CaHgBr3 (R3c)

This crystal was derived from CaHgH3 (R3c; itself made from LiMgH3 by substitution) by replacing H by Br.

We optimised the atoms and lattice with plane-wave PBEsol, keeping the symmetry. For comparison we relaxed it with the machine-learned potential PET-MAD-S 1.6 and r2SCAN.

Computing times, on virtual CPUs of a shared Intel Xeon (Granite Rapids) server
Method | k-points | One run
PBEsol | 6×6×6 | 56 s on 1 CPU
r2SCAN | 6×6×6 | 98 s on 1 CPU
PET-MAD-S 1.6 | n/a | under 1 s on 1 CPU
One run is the wall time to compute the 10-atom cell from scratch, at fixed geometry with those k-points, plus any analysis of its bands, orbitals and charges, which differs between methods.

A machine-learned potential finds that this structure, once disturbed, distorts and gains at least 37 meV per atom. The density of states is a broadened average over interpolated bands, and can be 20% or more from the value at the Fermi level itself. The formation energy's elemental references include the Br2 molecule.

Method | Formation energy (eV/atom) | Volume per atom (Å³) | Bulk modulus (GPa) | Density of states at E_F (states/eV per atom)
PBEsol | −1.344 | 31.73 | n/a | 0.47
PET-MAD-S 1.6 | −1.508 | 33.08 | 28 | n/a
r2SCAN | −1.497 | 33.05 | n/a | 0.52

It has no band gap in PBEsol, and the states at the Fermi level are mainly Hg s and Br p.

At 0 K, PET-MAD-S 1.6 finds it unstable, with imaginary vibration at the zone centre (down to 87i cm⁻¹).

The crystal is trigonal (R3c). Its primitive cell in POSCAR format:
CaHgBr3
1.0
3.6754 2.122 6.7813
-3.6754 2.122 6.7813
0 -4.2439 6.7813
Br Ca Hg
6 2 2
Direct
0.6213 0.2769 0.9074
0.9074 0.6213 0.2769
0.2769 0.9074 0.6213
0.4074 0.7769 0.1213
0.7769 0.1213 0.4074
0.1213 0.4074 0.7769
0.0142 0.0142 0.0142
0.5142 0.5142 0.5142
0.7004 0.7004 0.7004
0.2004 0.2004 0.2004